Computed properties of SbAl7P2As6 (Pm)

SbAl7P2As6 was built from InAl7P2As6 (Pm; itself made from AlAs by substitution) by replacing In by Sb.

We optimised the atoms and lattice with plane-wave HSE06 in VASP, keeping the symmetry. For comparison we relaxed it with r2SCAN (VASP) and the machine-learned potential PET-OMAD-S.

Computing times, on virtual CPUs of a shared Intel Xeon server
Method | k-points | One run
HSE06 (VASP) | 3×5×2 | 10 min on 16 CPUs
r2SCAN (VASP) | 4×6×2 | 3.4 min on 2 CPUs
LAK (VASP) | 4×6×2 | 11 min on 1 CPU
HLE17 (VASP) | 4×6×2 | 5.7 min on 1 CPU
PET-OMAD-S | n/a | under 1 s on 1 CPU
One run is the wall time to compute the 16-atom cell from scratch, at fixed geometry with those k-points, plus any analysis of its bands, orbitals and charges, which differs between methods. Semilocal runs correct the energies, forces and stresses of HSE06 (VASP) for a coarse k-mesh, and a single run's time leaves them out.

A machine-learned potential finds that this structure, once disturbed, distorts and gains at least 9 meV per atom. Spin-orbit coupling is left out of the properties listed below, though the crystal holds Sb. The formation energy's elemental references include orthorhombic P. The HSE06 k-mesh is coarse, which can put its gap about 0.05 eV off.

The crystal is monoclinic (Pm). Its primitive cell in POSCAR format:
SbAl7P2As6
1.0
6.8033 0 0.2046
0 4.0233 0
-1.8832 0 13.4037
Al P As Sb
7 2 6 1
Direct
0.7172 0.5 0.7353
0.509 0 0.5079
0.3022 0.5 0.2654
0.474 0.5 0.0024
0.2326 0 0.7462
0.0075 0.5 0.4984
0.7944 0 0.2515
0.7531 0.5 0.9089
0.5465 0 0.6843
0.3375 0.5 0.4468
0.1313 0 0.2078
0.2825 0 0.935
0.0502 0.5 0.6837
0.8241 0 0.4374
0.6085 0.5 0.1831
0.9292 0 0.0058

Method | Band gap (eV) | Formation energy (eV/atom) | Volume per atom (Å³) | Harmonic-mean electron mass (m_e)
HSE06 | 0.42 | −0.478 | 23.03 | 0.300
r2SCAN | 0.14 | −0.478 | 23.12 | n/a
PET-OMAD-S | n/a | −0.319 | 23.05 | n/a

The tight-binding model GFN1-xTB disagrees on the volume per atom, giving 21.30 Å³. HLE17 in the program VASP disagrees on the harmonic-mean electron mass, giving 0.393 m_e.

At 0 K, PET-OMAD-S finds it unstable against strain.